V7Ge (I4/mmm)

The starting structure is a calculated one from the Alexandria database (agm005548075).

Method
Structure relaxed by r2SCAN in our DFT code. Also run on that structure: the hybrid HSE06 (our DFT code). Relaxed separately: PBEsol (our DFT code) and the machine-learned potential PET-MAD-S 1.6.

Computing times, on virtual CPUs of a shared AMD EPYC server
Method | k-points | One run
r2SCAN (our DFT code) | 9×9×9 | 51 s on 1 CPU
r2SCAN (VASP) | 9×9×9 | not given
PBEsol (our DFT code) | 9×9×9 | 33 s on 1 CPU
r2SCAN+SOC (our DFT code) | 9×9×9 | 80 s on 2 CPUs
TM (VASP) | 9×9×9 | not given
HSE06 (our DFT code) | 9×9×9 | 82 s on 12 CPUs
PET-MAD-S 1.6 | n/a | under 1 s on 1 CPU
One run is the wall time to compute the 8-atom cell from scratch, at fixed geometry with those k-points, plus any analysis of its bands, orbitals and charges, which differs between methods.

HSE06 tends to make a metal's bands too wide and its moments too large, so a GGA is often nearer to measurement. The density of states is a broadened average over interpolated bands, and can be 20% or more from the value at the Fermi level itself.

Properties
Property | r2SCAN | HSE06 | PBEsol | PET-MAD-S 1.6
Formation energy (eV/atom) | −0.146 | n/a | −0.135 | −0.159
Volume per atom (Å³) | 13.37 | n/a | 13.07 | 13.45
Bulk modulus (GPa) | n/a | n/a | 195 | 170
Density of states at E_F (states/eV per atom) | 1.28 | 0.87 | 1.38 | n/a
Shear modulus (GPa) | n/a | n/a | 54 | 49
Debye temperature from elasticity (K) | n/a | n/a | 402 | 383
Highest phonon at Γ (cm⁻¹) | n/a | n/a | 305 | 291

It has no band gap in r2SCAN, and the states at the Fermi level are mainly V d. It has none in HSE06 either.

Stability
At 0 K, PBEsol finds no imaginary vibration at the zone centre.

Structure
The crystal is tetragonal (I4/mmm). Its primitive cell in POSCAR format:
V7Ge
1.0
-4.2312 0 0
0 4.2312 0
2.1156 -2.1156 -5.9754
V Ge
7 1
Direct
0 0 0
0.7514 0.7514 0.5028
0.2486 0.2486 0.4972
0.8697 0.3697 0.7394
0.1303 0.6303 0.2606
0.3697 0.8697 0.7394
0.6303 0.1303 0.2606
0.5 0.5 0